Gd5AgS8 (I-4)

The starting structure is Materials Project mp-676156.

VASP relaxed the atoms and the lattice in PBE+U, with PBE PAW potentials (S, Ag, Gd), a 520 eV cutoff, Gaussian smearing of 0.05 eV, U = 6 eV on Gd f and 4×4×4 k-points along the computed cell's own vectors. The spins are collinear and spin–orbit coupling is left out, so no moment has an orbital part. An atom's moment is the part within a sphere round it, so the atoms' moments needn't add up to the cell's. In a test, a search of spin orders like the one below ended with antiparallel spins for three in four known antiferromagnets, and with parallel ones for seven in eight ferromagnets.

Computing times, on virtual CPUs of a shared Intel Xeon server
Method | k-points | Work | Runs | Total CPU time
PBE+U (VASP) | 4×4×4 | 1 cell of 14 atoms, relaxed | 7 | 45 h
A total includes any relaxation, mostly from another method's geometry, and further runs for band edges, spin states, other properties or references, whose cells and meshes can differ.

The PBE+U formation energy is against the pure elements, each relaxed by the same method. It includes the fitted corrections of Wang et al. (2021) that the Materials Project uses: −0.503 eV for each S. In a test on known compounds, such values lay typically 0.05 eV per atom from measured enthalpies, and over 0.18 in one case of ten. It doesn't show whether the crystal is stable against other compounds.

Net spin moment of the 14-atom cell: PBE+U gives 7.00 μB
Formation energy: PBE+U gives −2.089 eV/atom
Volume: PBE+U gives 21.40 Å³ per atom

In PBE+U the state given has antiparallel spins that don't cancel, and a gap at the computed k-points. Its spins started with sizes of 7 μB on Gd. The crystal was first relaxed from a start with parallel spins, and two other patterns of signs were then tried at that geometry. The lower lay 2 meV per atom of Gd below the first state, so it was relaxed in its turn and is the one given. The first had parallel spins, with a net moment of 35.00 μB for this cell. So small a difference leaves the true order open. The relaxation kept the symmetry of the atoms and their starting spins. Any distortions of under 0.02 Å were then averaged out.

The crystal is tetragonal (I-4). Its 14-atom cell in fractional coordinates:
a, b, c = 7.302, 7.302, 7.302 Å; α, β, γ = 109.64°, 109.64°, 109.13°
S 0.3799 0.2683 0.2481
S 0.3572 0.7464 0.2397
S 0.7317 0.9799 0.1116
S 0.8682 0.6201 0.8884
S 0.5068 0.1176 0.7603
S 0.8824 0.6428 0.3892
S 0.2536 0.4932 0.6108
S 0.0201 0.1318 0.7519
Ag 0.75 0.25 0.5
Gd 0.6341 0.7474 0.6173
Gd 0.9832 0.3659 0.1134
Gd 0.1301 0.0168 0.3827
Gd 0.2526 0.8699 0.8866
Gd 0.5 0.5 0

Spin moments in μB, in the same order of atoms:
PBE+U: −0.01 −0.01 −0.01 −0.01 −0.01 −0.02 −0.02 −0.01 0.00 6.86 −6.87 6.86 −6.87 6.86